Computed properties of Sr2Y4Au4ZnAgIn6 (Imm2)

Sr2Y4Au4ZnAgIn6 was modelled from CaY2Au2AgIn3 (Amm2) by rearranging the Ca and Y atoms into a pattern of space group Imm2, then replacing 50% of the Ag by Zn in an ordered pattern, then replacing Ca by Sr.

How was it computed?
r2SCAN: meta-GGA DFT, gave the structure
HSE06: hybrid DFT, relaxed for itself
PBEsol: plane-wave DFT, relaxed for itself

Computing times, on virtual CPUs of a shared AMD EPYC server
Method | k-points | One run
r2SCAN | 5×5×5 | 2.3 min on 2 CPUs
PBEsol | 5×5×5 | 2.8 min on 1 CPU
r2SCAN+rVV10 | 5×5×5 | 82 s on 2 CPUs
HISS | 5×5×5 | 97 s on 16 CPUs
HSE06 | 5×5×5 | 2 min on 16 CPUs
One run is the wall time to compute the 18-atom cell from scratch, at fixed geometry with those k-points, plus any analysis of its bands, orbitals and charges, which differs between methods.

HSE06 tends to make a metal's bands too wide and its moments too large, so a GGA is often nearer to measurement. The density of states is a broadened average over interpolated bands, and can be 20% or more from the value at the Fermi level itself.

Where are the atoms?
{"space_group": "Imm2 (No. 44)", "abc_angstrom": [7.841, 13.734, 7.921], "angles": [90, 90, 90], "sites": [["Y", "2a", 0, 0, 0.0053], ["Y", "2b", 0, 0.5, 0.5], ["Sr", "4d", 0, 0.2023, 0.6159], ["Y", "4d", 0, 0.2956, 0.1086], ["Zn", "2a", 0, 0, 0.4079], ["Ag", "2b", 0.5, 0, 0.3996], ["In", "4c", 0.2592, 0, 0.6668], ["In", "8e", 0.2444, 0.1294, 0.2784], ["Au", "8e", 0.2457, 0.3375, 0.4102]]}

What does the calculation predict?
Property | Method and value
Formation energy (eV/atom) | r2SCAN gives −0.708, HSE06 gives −0.670, PBEsol gives −0.650
Volume per atom (Å³) | r2SCAN gives 23.69, HSE06 gives 23.85, PBEsol gives 22.96
Density of states within 0.4 eV of E_F (states/eV per atom) | r2SCAN gives 0.38, HSE06 gives 0.31, PBEsol gives 0.40

It has no band gap in r2SCAN, and the states at the Fermi level are mainly Y d and In p. It has none in HISS or HSE06 either.